Crystal record: Sr2MnOsO6 (I4/m)

The starting structure is that of Ba2CaReO6 (I4/m), with Ca replaced by Mn, Re replaced by Os, and Ba replaced by Sr.

Method
VASP relaxed the atoms and the lattice in PBE+U, with PBE PAW potentials (O, Mn_pv, Sr_sv, Os), a 520 eV cutoff, Gaussian smearing of 0.05 eV, U = 3.9 eV on Mn d and 6×6×6 k-points along the computed cell's own vectors. r2SCAN was run once at that geometry, with no U, from the same starting spins. The spins are collinear and spin–orbit coupling is left out, so no moment has an orbital part. An atom's moment is the part within a sphere round it, so the atoms' moments needn't add up to the cell's. In a test, such moments on V to Ni lay typically 0.2 to 0.4 μB from measured ordered moments. In a test, a search of spin orders like the one below ended with antiparallel spins for three in four known antiferromagnets, and with parallel ones for seven in eight ferromagnets.

Computing times, on virtual CPUs of a shared Intel Xeon server
Method | k-points | Work | Runs | Total CPU time
PBE+U (VASP) | 6×6×6 | 1 cell of 10 atoms, relaxed | 9 | 83 min
r2SCAN (VASP) | 6×6×6 | 1 cell of 10 atoms, fixed geometry | 1 | 17 min
A total includes any relaxation, mostly from another method's geometry, and further runs for band edges, spin states, other properties or references, whose cells and meshes can differ.

In a metal, r2SCAN tends to overstate moments. The PBE+U formation energy is against the pure elements, each relaxed by the same method but with no U on Mn. It includes the fitted corrections of Wang et al. (2021) that the Materials Project uses: −0.687 eV for each O and −1.668 eV for each Mn. In a test on known compounds, such values lay typically 0.05 eV per atom from measured enthalpies, and over 0.18 in one case of ten. It doesn't show whether the crystal is stable against other compounds.

Structure
The crystal is tetragonal, I4/m (No. 87), with a = 5.652 Å, c = 8.201 Å. These and the sites are of the conventional cell, and the computed one has 10 atoms.

Element | Site | Position | Spin moment in PBE+U (μB) | Spin moment in r2SCAN (μB)
O | 8h | 0.1879, 0.2879, 0 | −0.04 | −0.06
O | 4e | 0, 0, 0.2381 | −0.05 | −0.06
Mn | 2b | 0, 0, 1/2 | 4.50 | 4.18
Sr | 4d | 0, 1/2, 1/4 | −0.01 | −0.01
Os | 2a | 0, 0, 0 | −1.18 | −1.48

Results
Net spin moment of the 10-atom cell: PBE+U gives 3.00 μB, r2SCAN gives 2.36 μB
Formation energy: PBE+U gives −2.419 eV/atom
Volume: PBE+U gives 13.10 Å³ per atom

In PBE+U the state given has antiparallel spins that don't cancel, and no gap or one of under 0.1 eV. Its spins started with sizes of 5 μB on Mn and 1 μB on Os. The crystal was first relaxed from a start with parallel spins, and two other patterns of signs were then tried at that geometry. The lower lay 101 meV per atom of Mn or Os below the first state, so it was relaxed in its turn and is the one given. The first had parallel spins, with a net moment of 6.96 μB for this cell. An order that wasn't tried may lie lower. The relaxation kept the symmetry of the atoms and their starting spins. Any distortions of under 0.02 Å were then averaged out. r2SCAN reached another spin state than PBE+U did.